Crystal record: TiNbWN3 (Imm2)

TiNbWN3 was built from TiNbVN3 (Imm2; itself made from NbN by substitution) by replacing V by W.

The geometry is from PBE (VASP, 520 eV cutoff) under symmetry constraints. Values from the machine-learned potential PET-OMat-S follow a separate relaxation.

Computing times, on virtual CPUs of a shared server
Method | k-points | One run
PBE (VASP) | 12×12×12 | 2.1 min on 2 CPUs
TPSS (VASP) | 12×12×12 | 2 min on 4 CPUs
PET-OMat-S | n/a | under 1 s on 1 CPU
One run is the wall time to compute the 6-atom cell from scratch, at fixed geometry with those k-points, plus any analysis of its bands, orbitals and charges, which differs between methods.

A machine-learned potential finds that this structure, once disturbed, distorts and gains at least 49 meV per atom. The density of states is a broadened average over interpolated bands, and can be 20% or more from the value at the Fermi level itself.

data_TiNbWN3
_symmetry_space_group_name_H-M 'Imm2'
_symmetry_Int_Tables_number 44
_cell_length_a 3.023
_cell_length_b 4.33
_cell_length_c 9.369
_cell_angle_alpha 90
_cell_angle_beta 90
_cell_angle_gamma 90
loop_
_atom_site_label
_atom_site_fract_x
_atom_site_fract_y
_atom_site_fract_z
N1 0 0 0.0046
N2 0 0 0.3435
N3 0 0 0.6515
Ti1 0.5 0 0.4988
W1 0.5 0 0.1781
Nb1 0 0.5 0.3234

At 0 K, PET-OMat-S finds it unstable, with imaginary vibration at the zone centre (down to 136i cm⁻¹).

Method | Formation energy (eV/atom) | Volume per atom (Å³) | Density of states at E_F (states/eV per atom)
PBE | −0.876 | 10.22 | 0.50
PET-OMat-S | −0.891 | 10.30 | n/a

It has no band gap in PBE, and the states at the Fermi level are mainly Ti d, W d and Nb d.